Trigonal GaScNP from first principles

This crystal was built from GaAlNP (P3m1; itself made from AlN by substitution) by replacing Al by Sc.

The geometry is from PBE (VASP, 520 eV cutoff) under symmetry constraints. Single-point runs followed with LAK (VASP). Values from the machine-learned potential PET-OMat-S follow a separate relaxation.

Computing times, on virtual CPUs of a shared server
Method | k-points | One run
PBE (VASP) | 11×11×6 | 2.5 min on 1 CPU
LAK (VASP) | 11×11×6 | 5.8 min on 2 CPUs
PET-OMat-S | n/a | under 1 s on 1 CPU
One run is the wall time to compute the 4-atom cell from scratch, at fixed geometry with those k-points, plus any analysis of its bands, orbitals and charges, which differs between methods.

The formation energy's elemental references include orthorhombic P.

The crystal is trigonal (P3m1). Its primitive cell in fractional coordinates:
a, b, c = 3.726, 3.726, 5.82 Å; α, β, γ = 90°, 90°, 120°
N 0.6667 0.3333 0.3869
Sc 0 0 0.4315
P 0 0 0.8963
Ga 0.6667 0.3333 0.0453

Sc has 3 N at 2.17 Å; Ga has 1 N at 1.99 and 3 P at 2.32 Å.

Band gap (eV): PBE gives 1.20, LAK gives 1.70
Formation energy (eV/atom): PBE gives −0.927, PET-OMat-S gives −0.952
Volume per atom (Å³): PBE gives 17.49, PET-OMat-S gives 17.47
Bulk modulus (GPa): PET-OMat-S gives 98
Harmonic-mean electron mass (m_e): LAK gives 0.757
Harmonic-mean hole mass (m_e): LAK gives 0.32
Highest TO phonon at Γ (cm⁻¹): PBE gives 505, PET-OMat-S gives 502

In PBE the gap is indirect; the valence edge is mainly P p; the conduction edge is mainly Sc d. Local-orbital LDA in the program SIESTA disagrees on the formation energy, giving −1.192 eV/atom.

At 0 K, PBE finds no imaginary vibration at the zone centre.